Computed properties of CaTiS3 (P4mm)

The starting structure is that of BaTiO3 (P4mm), with Ba replaced by Ca and O replaced by S.

How was it computed?
The geometry is from PBE (GPAW, 550 eV cutoff) under symmetry constraints. Single-point runs followed with MS2 (VASP). Values from the machine-learned potential SevenNet-0 and PBEsol (VASP) follow a separate relaxation.

Computing times, on virtual CPUs of a shared server
Method | k-points | One run
PBE (GPAW) | 8×8×7 | 1.7 min on 2 CPUs
PBEsol (VASP) | 8×8×7 | not given
MS2 (VASP) | 8×8×7 | not given
SevenNet-0 | n/a | under 1 s on 1 CPU
One run is the wall time to compute the 5-atom cell from scratch, at fixed geometry with those k-points, plus any analysis of its bands, orbitals and charges, which differs between methods.

A machine-learned potential finds that this structure, once disturbed, distorts and gains at least 61 meV per atom. The formation energy's elemental references include the S8 molecule.

Where are the atoms?
The crystal is tetragonal (P4mm). Its primitive cell in JSON:
{"lattice_angstrom": [[4.6267, 0.0, 0.0], [0.0, 4.6267, 0.0], [0.0, 0.0, 5.6262]], "species": ["S", "S", "S", "Ca", "Ti"], "fractional": [[0.0, 0.5, 0.0014], [0.5, 0.0, 0.0014], [0.0, 0.0, 0.512], [0.5, 0.5, 0.7213], [0.0, 0.0, 0.1238]]}

Ca has 4 S at 2.80 Å; Ti has 5 S at 2.18 to 2.41 Å.

What is known of its stability?
At 0 K, SevenNet-0 finds it unstable against strain.

What does the calculation predict?
Property | PBE | SevenNet-0 | MS2 | PBEsol
Band gap (eV) | 0.20 | n/a | 0.50 | 0.06
Formation energy (eV/atom) | −1.447 | −1.471 | n/a | n/a
Volume per atom (Å³) | 24.09 | 23.83 | n/a | 22.31